Relaxed structures: ScInNb2O8

One point defect at a time was put into ScInNb2O8: O vacancy (next to 1 In, 1 Nb and 1 Sc); In interstitial; F interstitial. The perfect cell has 24 atoms. Its lattice was held, and the atoms relaxed.

ScInNb2O8 (P2), relaxed in PBEsol (GPAW):
{"group": "P2", "cell": {"a": 4.827, "b": 5.72, "c": 5.095, "beta": 91.07}, "sites": [["In", "1d", 0.5, 0.3187, 0.5], ["Nb", "1a", 0, 0.181, 0], ["Nb", "1b", 0, 0.8169, 0.5], ["O", "2e", 0.2152, 0.1004, 0.6886], ["O", "2e", 0.2182, 0.8934, 0.1891], ["O", "2e", 0.2607, 0.3861, 0.147], ["O", "2e", 0.2614, 0.6181, 0.6602], ["Sc", "1c", 0.5, 0.6874, 0]]}

A neutral O vacancy (next to 1 In, 1 Nb and 1 Sc) in ScInNb2O8 (P2), 24-atom cell, relaxed in PBEsol (GPAW):
23
Lattice="-4.7223 0 -5.1035 4.9324 0 -5.0845 4.8273 -5.7196 0.0095" pbc="T T T"
O 1.201 -0.678 -9.262
O 3.932 -5.243 -8.58
O 3.696 -2.242 -8.429
In 2.547 -3.961 -7.649
Nb 0.342 -0.779 -7.547
O 1.341 -2.24 -6.884
O 6.067 -5.2 -6.584
O 3.881 -0.683 -6.025
O -0.977 -0.635 -6.045
O 3.652 -3.548 -5.831
Sc 2.401 -1.786 -5.209
Nb 0.121 -4.7 -5.098
Sc -2.335 -1.882 -5.092
Nb 4.849 -4.741 -5.019
O 1.319 -3.526 -4.381
O 6.107 -3.558 -4.302
O 1.115 -0.665 -4.11
O 3.823 -5.176 -3.471
In 3.082 -3.202 -2.769
Nb 0.003 -1.104 -2.515
O 1.27 -2.192 -1.712
O 5.839 -5.152 -1.594
O 3.541 -3.558 -0.677

A neutral In interstitial in ScInNb2O8 (P2), 24-atom cell, spin-polarized, relaxed in PBEsol (GPAW):
25
Lattice="-4.7223 0 -5.1035 4.9324 0 -5.0845 4.8273 -5.7196 0.0095" pbc="T T T"
O 1.181 -0.703 -9.334
O 3.942 -5.103 -8.602
O 3.713 -2.222 -8.326
In 2.496 -3.932 -7.661
Nb 0.122 -0.891 -7.635
O 1.218 -2.256 -6.948
O 5.931 -5.185 -6.695
O -1.065 -0.568 -6.119
O 3.768 -0.617 -5.965
O 3.521 -3.579 -5.831
Sc 4.862 -2.235 -5.257
In 2.192 -1.897 -5.171
Nb -0.043 -4.687 -5.141
Sc -2.098 -1.791 -4.978
Nb 4.792 -5.028 -4.896
O 6.08 -3.561 -4.336
O 1.144 -3.521 -4.285
O 1.379 -0.474 -4.033
O 3.644 -2.117 -3.465
O 3.522 -5.017 -3.381
Nb -0.095 -0.775 -2.728
In 2.243 -3.703 -2.466
O 5.746 -5.078 -1.607
O 1.271 -2.043 -1.635
O 3.502 -3.445 -0.736

A neutral F interstitial in ScInNb2O8 (P2), 24-atom cell, spin-polarized, relaxed in PBEsol (GPAW):
25
Lattice="-4.7223 0 -5.1035 4.9324 0 -5.0845 4.8273 -5.7196 0.0095" pbc="T T T"
O 4.1 -4.979 -8.475
F 2.053 -0.357 -8.516
Nb 0.174 -0.948 -7.57
In 2.639 -3.768 -7.546
O 1.396 -2.108 -6.724
O 1.285 -5.079 -6.579
O 6.022 -5.034 -6.546
O 3.767 -0.432 -6.175
O -0.888 -0.526 -6.005
O -1.133 -3.416 -5.775
O 3.758 -3.374 -5.757
Nb 0.136 -4.547 -5.062
Sc -2.367 -1.655 -5.065
Nb 5.022 -4.529 -5.005
Sc 2.629 -1.712 -5.008
O 5.223 -0.884 -4.693
O 1.429 -3.445 -4.298
O 6.267 -3.367 -4.239
O 1.236 -0.508 -4.092
O 4.084 -4.952 -3.387
O -1.067 -2.104 -3.365
O 3.6 -2.103 -3.168
Nb 0.153 -0.968 -2.559
In 2.514 -3.875 -2.474
O 1.336 -2.136 -1.713
